Relaxed structures: Hf3TiO8

In Hf3TiO8, every Ti atom was replaced by V or Zr. Each began in the structure of Hf3TiO8, and the atoms and the lattice relaxed within its symmetry.

Hf3TiO8 (Pmmm), unstable to distortion according to a learned potential, relaxed in PBEsol (VASP):
{"group": "Pmmm", "cell": {"a": 3.523, "b": 4.966, "c": 7.001}, "sites": [["Hf", "1a", 0, 0, 0], ["Hf", "2t", 0.5, 0.5, 0.2553], ["O", "2o", 0.5, 0.2512, 0], ["O", "2p", 0.5, 0.2406, 0.5], ["O", "4u", 0, 0.2468, 0.2572], ["Ti", "1c", 0, 0, 0.5]]}

Hf3ZrO8 (Pmmm), unstable to distortion according to a learned potential, relaxed in PBEsol (VASP):
{"group": "Pmmm", "cell": {"a": 3.558, "b": 5.032, "c": 7.116}, "sites": [["Hf", "1a", 0, 0, 0], ["Hf", "2t", 0.5, 0.5, 0.249], ["O", "2o", 0.5, 0.2496, 0], ["O", "2p", 0.5, 0.2526, 0.5], ["O", "4u", 0, 0.2511, 0.2482], ["Zr", "1c", 0, 0, 0.5]]}
